Computed properties of WMoN2 (R3)

The starting structure is that of MoN (P6_3/mmc), with 1/2 of the Mo replaced by W in one ordered arrangement.

Method
The geometry is from PBEsol (our DFT code, 420 eV cutoff) under symmetry constraints. Values from the machine-learned potential MACE-MPA-0 follow a separate relaxation.

Computing times, on virtual CPUs of a shared Intel Xeon (Granite Rapids) server
Method | k-points | One run
PBEsol (our DFT code) | 8×8×8 | 3 min on 1 CPU
r2SCAN (our DFT code) | 8×8×8 | 3.9 min on 1 CPU
MACE-MPA-0 | n/a | under 1 s on 1 CPU
One run is the wall time to compute the 12-atom cell from scratch, at fixed geometry with those k-points, plus any analysis of its bands, orbitals and charges, which differs between methods.

A machine-learned potential finds that this structure, once disturbed, distorts and gains at least 9 meV per atom. The density of states is a broadened average over interpolated bands, and can be 20% or more from the value at the Fermi level itself.

Structure
data_WMoN2
_symmetry_space_group_name_H-M 'R3'
_symmetry_Int_Tables_number 146
_cell_length_a 4.899
_cell_length_b 4.899
_cell_length_c 17.068
_cell_angle_alpha 90
_cell_angle_beta 90
_cell_angle_gamma 120
loop_
_atom_site_label
_atom_site_fract_x
_atom_site_fract_y
_atom_site_fract_z
N1 0.3389 0.0026 0.2498
N2 0.3331 0.3335 0.0835
Mo1 0 0 0.6666
Mo2 0 0 0.3331
Mo3 0 0 0.1671
W1 0 0 0.0003
W2 0 0 0.833
W3 0 0 0.5

Stability
At 0 K, PBEsol finds no imaginary vibration at the zone centre.

Properties
Property | Method and value
Formation energy (eV/atom) | PBEsol gives −0.501, MACE-MPA-0 gives −0.304
Volume per atom (Å³) | PBEsol gives 9.86, MACE-MPA-0 gives 9.93
Bulk modulus (GPa) | PBEsol gives 397, MACE-MPA-0 gives 445
Density of states within 0.4 eV of E_F (states/eV per atom) | PBEsol gives 0.45
Shear modulus (GPa) | PBEsol gives 248, MACE-MPA-0 gives 224

It has no band gap in PBEsol, and the states at the Fermi level are mainly Mo d and W d. Local-orbital PBEsol in the program SIESTA disagrees on the formation energy, giving −0.750 eV/atom.